Relaxed structures: Cd6ZnSeTe6

In Cd6ZnSeTe6, every Zn atom was replaced by Mg or Hg. Each began in the structure of Cd6ZnSeTe6, and the atoms and the lattice relaxed within its symmetry.

Cd6ZnSeTe6 (Cm), relaxed in PBE (VASP):
{"group": "Cm", "cell": {"a": 20.018, "b": 4.592, "c": 11.261, "beta": 112.07}, "sites": [["Cd", "2a", 0.0712, 0.5, 0.7187], ["Cd", "2a", 0.1478, 0, 0.4245], ["Cd", "2a", 0.2105, 0.5, 0.1545], ["Cd", "2a", 0.2878, 0, 0.8623], ["Cd", "2a", 0.3522, 0.5, 0.5647], ["Cd", "2a", 0.4309, 0, 0.2803], ["Se", "2a", 0.214, 0.5, 0.3966], ["Te", "2a", 0.0034, 0, 0.2371], ["Te", "2a", 0.0652, 0.5, 0.9688], ["Te", "2a", 0.1442, 0, 0.6765], ["Te", "2a", 0.2831, 0, 0.112], ["Te", "2a", 0.363, 0.5, 0.8267], ["Te", "2a", 0.4274, 0, 0.531], ["Zn", "2a", 0.4994, 0.5, 0.9962]]}

Cd6HgSeTe6 (Cm), relaxed in PBE (VASP):
{"group": "Cm", "cell": {"a": 20.192, "b": 4.648, "c": 11.366, "beta": 111.92}, "sites": [["Cd", "2a", 0.0705, 0.5, 0.711], ["Cd", "2a", 0.1495, 0, 0.4245], ["Cd", "2a", 0.2157, 0.5, 0.157], ["Cd", "2a", 0.2837, 0, 0.8615], ["Cd", "2a", 0.3498, 0.5, 0.5632], ["Cd", "2a", 0.432, 0, 0.2886], ["Hg", "2a", 0.4988, 0.5, 0.994], ["Se", "2a", 0.2136, 0.5, 0.3935], ["Te", "2a", 0.0039, 0, 0.2506], ["Te", "2a", 0.0743, 0.5, 0.9651], ["Te", "2a", 0.1426, 0, 0.6724], ["Te", "2a", 0.2865, 0, 0.1148], ["Te", "2a", 0.354, 0.5, 0.8187], ["Te", "2a", 0.4253, 0, 0.5351]]}
